Relaxed structures: Mn2CoIn

In Mn2CoIn, one In atom in 8 was replaced by Cd or Pb. All runs used one cell of 32 atoms, in which the atoms and the lattice relaxed.

Cd substituting for In in Mn2CoIn (F-43m), 1 in 8, spin-polarized, relaxed in PBEsol (doubtful):
{"group": "F-43m", "cell": {"a": 11.927}, "sites": [["Cd", "4a", 0, 0, 0], ["Co", "16e", 0.1248, 0.1248, 0.3752], ["Co", "16e", 0.1254, 0.1254, 0.8746], ["In", "4b", 0, 0, 0.5], ["In", "24g", 0.0001, 0.25, 0.25], ["Mn", "4c", 0.25, 0.25, 0.25], ["Mn", "4d", 0.25, 0.25, 0.75], ["Mn", "16e", 0.1245, 0.1245, 0.1245], ["Mn", "16e", 0.125, 0.125, 0.625], ["Mn", "24f", 0, 0, 0.2493]]}

Cd substituting for In in Mn2CoIn (F-43m), 1 in 8, spin-polarized, relaxed in r2SCAN (doubtful):
{"group": "F-43m", "cell": {"a": 12.414}, "sites": [["Cd", "4a", 0, 0, 0], ["Co", "16e", 0.125, 0.125, 0.875], ["Co", "16e", 0.125, 0.125, 0.375], ["In", "4b", 0, 0, 0.5], ["In", "24g", 0, 0.25, 0.75], ["Mn", "4c", 0.25, 0.25, 0.25], ["Mn", "4d", 0.25, 0.25, 0.75], ["Mn", "16e", 0.1244, 0.1244, 0.1244], ["Mn", "16e", 0.1249, 0.1249, 0.6249], ["Mn", "24f", 0, 0, 0.2496]]}

Pb substituting for In in Mn2CoIn (F-43m), 1 in 8, spin-polarized, relaxed in PBEsol (doubtful):
{"group": "F-43m", "cell": {"a": 11.95}, "sites": [["Co", "16e", 0.1251, 0.1251, 0.3749], ["Co", "16e", 0.1259, 0.1259, 0.8741], ["In", "4b", 0, 0, 0.5], ["In", "24g", 0.0002, 0.25, 0.75], ["Mn", "4c", 0.25, 0.25, 0.25], ["Mn", "4d", 0.25, 0.25, 0.75], ["Mn", "16e", 0.1251, 0.1251, 0.6251], ["Mn", "16e", 0.1263, 0.1263, 0.1263], ["Mn", "24f", 0, 0, 0.2525], ["Pb", "4a", 0, 0, 0]]}

Pb substituting for In in Mn2CoIn (F-43m), 1 in 8, spin-polarized, relaxed in r2SCAN (doubtful):
{"group": "F-43m", "cell": {"a": 12.449}, "sites": [["Co", "16e", 0.1251, 0.1251, 0.3749], ["Co", "16e", 0.1265, 0.1265, 0.8735], ["In", "4b", 0, 0, 0.5], ["In", "24g", 0, 0.25, 0.25], ["Mn", "4c", 0.25, 0.25, 0.25], ["Mn", "4d", 0.25, 0.25, 0.75], ["Mn", "16e", 0.1252, 0.1252, 0.6252], ["Mn", "16e", 0.1263, 0.1263, 0.1263], ["Mn", "24f", 0, 0, 0.2525], ["Pb", "4a", 0, 0, 0]]}
